Computed properties of Sc5Rh4Sn (P4/mmm)

The starting structure is a calculated one from the Alexandria database (agm003642418).

r2SCAN: meta-GGA DFT (our DFT code), gave the structure
HSE06: hybrid DFT (our DFT code), at the r2SCAN geometry
PBEsol: plane-wave DFT (our DFT code), relaxed for itself
PET-OMAD-S: machine-learned potential, relaxed for itself

Computing times, on virtual CPUs of a shared Intel Xeon server
Method | k-points | One run
r2SCAN (our DFT code) | 10×10×2 | 2.3 min on 1 CPU
r2SCAN (VASP) | 10×10×2 | not given
PBEsol (our DFT code) | 10×10×2 | 1.7 min on 1 CPU
r2SCAN+D3(BJ) (our DFT code) | 10×10×2 | 2.5 min on 1 CPU
HSE06 (our DFT code) | 10×10×2 | 2.3 min on 6 CPUs
PET-OMAD-S | n/a | under 1 s on 1 CPU
One run is the wall time to compute the 10-atom cell from scratch, at fixed geometry with those k-points, plus any analysis of its bands, orbitals and charges, which differs between methods.

HSE06 tends to make a metal's bands too wide and its moments too large, so a GGA is often nearer to measurement. The density of states is a broadened average over interpolated bands, and can be 20% or more from the value at the Fermi level itself.

data_Sc5Rh4Sn
_symmetry_space_group_name_H-M 'P4/mmm'
_symmetry_Int_Tables_number 123
_cell_length_a 3.171
_cell_length_b 3.171
_cell_length_c 17.731
_cell_angle_alpha 90
_cell_angle_beta 90
_cell_angle_gamma 90
loop_
_atom_site_label
_atom_site_fract_x
_atom_site_fract_y
_atom_site_fract_z
Sc1 0 0 0
Sc2 0 0 0.1851
Sc3 0 0 0.371
Rh1 0.5 0.5 0.0923
Rh2 0.5 0.5 0.2791
Sn1 0.5 0.5 0.5

Property | r2SCAN | HSE06 | PBEsol | PET-OMAD-S
Formation energy (eV/atom) | −0.984 | n/a | −0.920 | −0.926
Volume per atom (Å³) | 17.83 | n/a | 17.39 | 17.37
Bulk modulus (GPa) | n/a | n/a | 121 | 113
Density of states at E_F (states/eV per atom) | 0.33 | 0.22 | 0.38 | n/a
Shear modulus (GPa) | n/a | n/a | 52 | 48
Debye temperature from elasticity (K) | n/a | n/a | 346 | 331
Highest phonon at Γ (cm⁻¹) | n/a | n/a | 318 | 305

It has no band gap in r2SCAN, and the states at the Fermi level are mainly Sc d and Rh d. It has none in HSE06 either.

At 0 K, PBEsol finds no imaginary vibration at the zone centre.